Relaxed structures: PbNi3SnS2

In PbNi3SnS2, one Pb atom in 4 was replaced by Cu or Ga. All runs used one cell of 28 atoms, in which the atoms and the lattice relaxed.

Cu substituting for Pb in PbNi3SnS2 (R-3m), 1 in 4, relaxed in PBE (VASP):
{"group": "R-3m", "cell": {"a": 10.963, "c": 13.735}, "sites": [["Cu", "3a", 0, 0, 0], ["Ni", "18g", 0, 0.2497, 0.5], ["Ni", "18h", 0.0818, 0.1636, 0.1606], ["Pb", "9e", 0, 0.5, 0], ["S", "6c", 0, 0, 0.2719], ["S", "18h", 0.0019, 0.5009, 0.7219], ["Sn", "3b", 0, 0, 0.5], ["Sn", "9d", 0, 0.5, 0.5]]}

Ga substituting for Pb in PbNi3SnS2 (R-3m), 1 in 4, relaxed in PBE (VASP):
{"group": "R-3m", "cell": {"a": 11.036, "c": 13.664}, "sites": [["Ga", "3a", 0, 0, 0], ["Ni", "18g", 0, 0.2485, 0.5], ["Ni", "18h", 0.0803, 0.1605, 0.1547], ["Pb", "9e", 0, 0.5, 0], ["S", "6c", 0, 0, 0.2702], ["S", "18h", 0.0024, 0.5012, 0.2784], ["Sn", "3b", 0, 0, 0.5], ["Sn", "9d", 0, 0.5, 0.5]]}
